Relaxed structures: K2NaTa3O9

Biaxial strain was applied to K2NaTa3O9 in the (0001) plane. Positive strain is tensile. Indices refer to the conventional cell of the ordered crystal (P-3m1). On the cubic axes of the simpler crystal in which Na and K aren't told apart, (0001) is of the type {111}. The atoms and the rest of the lattice relaxed, so that the only stress is the imposed one.

K2NaTa3O9 (P-3m1), -0.8% biaxial strain in the (0001) plane, relaxed in HSE06 (VASP):
{"group": "P-3m1", "cell": {"a": 5.574, "c": 6.925}, "sites": [["K", "2d", "1/3", "2/3", 0.1669], ["Na", "1b", 0, 0, 0.5], ["O", "3f", 0, 0.5, 0.5], ["O", "6i", 0.1659, 0.3318, 0.8315], ["Ta", "1a", 0, 0, 0], ["Ta", "2d", "1/3", "2/3", 0.6658]]}

K2NaTa3O9 (P-3m1), -0.8% biaxial strain in the (0001) plane, relaxed in PBEsol (Quantum ESPRESSO):
{"group": "P-3m1", "cell": {"a": 5.576, "c": 6.93}, "sites": [["K", "2d", "1/3", "2/3", 0.1669], ["Na", "1b", 0, 0, 0.5], ["O", "3f", 0, 0.5, 0.5], ["O", "6i", 0.166, 0.3321, 0.8318], ["Ta", "1a", 0, 0, 0], ["Ta", "2d", "1/3", "2/3", 0.666]]}

K2NaTa3O9 (P-3m1), -0.8% biaxial strain in the (0001) plane, relaxed in r2SCAN (VASP):
{"group": "P-3m1", "cell": {"a": 5.586, "c": 6.939}, "sites": [["K", "2d", "1/3", "2/3", 0.1669], ["Na", "1b", 0, 0, 0.5], ["O", "3f", 0, 0.5, 0.5], ["O", "6i", 0.1659, 0.3318, 0.8315], ["Ta", "1a", 0, 0, 0], ["Ta", "2d", "1/3", "2/3", 0.6658]]}

K2NaTa3O9 (P-3m1), -1.6% biaxial strain in the (0001) plane, relaxed in HSE06 (VASP):
{"group": "P-3m1", "cell": {"a": 5.529, "c": 6.973}, "sites": [["K", "2d", "1/3", "2/3", 0.167], ["Na", "1b", 0, 0, 0.5], ["O", "3f", 0, 0.5, 0.5], ["O", "6i", 0.1659, 0.3319, 0.8316], ["Ta", "1a", 0, 0, 0], ["Ta", "2d", "1/3", "2/3", 0.6659]]}

K2NaTa3O9 (P-3m1), -1.6% biaxial strain in the (0001) plane, relaxed in PBEsol (Quantum ESPRESSO):
{"group": "P-3m1", "cell": {"a": 5.531, "c": 6.98}, "sites": [["K", "2d", "1/3", "2/3", 0.167], ["Na", "1b", 0, 0, 0.5], ["O", "3f", 0, 0.5, 0.5], ["O", "6i", 0.1661, 0.3321, 0.8319], ["Ta", "1a", 0, 0, 0], ["Ta", "2d", "1/3", "2/3", 0.6661]]}

K2NaTa3O9 (P-3m1), -1.6% biaxial strain in the (0001) plane, relaxed in r2SCAN (VASP):
{"group": "P-3m1", "cell": {"a": 5.541, "c": 6.987}, "sites": [["K", "2d", "1/3", "2/3", 0.167], ["Na", "1b", 0, 0, 0.5], ["O", "3f", 0, 0.5, 0.5], ["O", "6i", 0.166, 0.3319, 0.8317], ["Ta", "1a", 0, 0, 0], ["Ta", "2d", "1/3", "2/3", 0.6659]]}

K2NaTa3O9 (P-3m1), -2.4% biaxial strain in the (0001) plane, relaxed in HSE06 (VASP):
{"group": "P-3m1", "cell": {"a": 5.484, "c": 7.023}, "sites": [["K", "2d", "1/3", "2/3", 0.1671], ["Na", "1b", 0, 0, 0.5], ["O", "3f", 0, 0.5, 0.5], ["O", "6i", 0.166, 0.3319, 0.8317], ["Ta", "1a", 0, 0, 0], ["Ta", "2d", "1/3", "2/3", 0.666]]}

K2NaTa3O9 (P-3m1), -2.4% biaxial strain in the (0001) plane, relaxed in PBEsol (Quantum ESPRESSO):
{"group": "P-3m1", "cell": {"a": 5.486, "c": 7.032}, "sites": [["K", "2d", "1/3", "2/3", 0.1671], ["Na", "1b", 0, 0, 0.5], ["O", "3f", 0, 0.5, 0.5], ["O", "6i", 0.1661, 0.3322, 0.832], ["Ta", "1a", 0, 0, 0], ["Ta", "2d", "1/3", "2/3", 0.6661]]}

K2NaTa3O9 (P-3m1), -2.4% biaxial strain in the (0001) plane, relaxed in r2SCAN (VASP):
{"group": "P-3m1", "cell": {"a": 5.496, "c": 7.037}, "sites": [["K", "2d", "1/3", "2/3", 0.1671], ["Na", "1b", 0, 0, 0.5], ["O", "3f", 0, 0.5, 0.5], ["O", "6i", 0.166, 0.332, 0.8318], ["Ta", "1a", 0, 0, 0], ["Ta", "2d", "1/3", "2/3", 0.666]]}

K2NaTa3O9 (P-3m1), -2.4% biaxial strain in the (0001) plane, other dimensions held, relaxed in HSE06 (VASP):
{"group": "P-3m1", "cell": {"a": 5.484, "c": 6.878}, "sites": [["K", "2d", "1/3", "2/3", 0.1668], ["Na", "1b", 0, 0, 0.5], ["O", "3f", 0, 0.5, 0.5], ["O", "6i", 0.1658, 0.3316, 0.8314], ["Ta", "1a", 0, 0, 0], ["Ta", "2d", "1/3", "2/3", 0.6659]]}

K2NaTa3O9 (P-3m1), -2.4% biaxial strain in the (0001) plane, other dimensions held, relaxed in PBEsol (Quantum ESPRESSO):
{"group": "P-3m1", "cell": {"a": 5.486, "c": 6.881}, "sites": [["K", "2d", "1/3", "2/3", 0.167], ["Na", "1b", 0, 0, 0.5], ["O", "3f", 0, 0.5, 0.5], ["O", "6i", 0.166, 0.332, 0.8318], ["Ta", "1a", 0, 0, 0], ["Ta", "2d", "1/3", "2/3", 0.6661]]}

K2NaTa3O9 (P-3m1), -2.4% biaxial strain in the (0001) plane, other dimensions held, relaxed in r2SCAN (VASP):
{"group": "P-3m1", "cell": {"a": 5.496, "c": 6.892}, "sites": [["K", "2d", "1/3", "2/3", 0.1668], ["Na", "1b", 0, 0, 0.5], ["O", "3f", 0, 0.5, 0.5], ["O", "6i", 0.1658, 0.3317, 0.8314], ["Ta", "1a", 0, 0, 0], ["Ta", "2d", "1/3", "2/3", 0.6659]]}
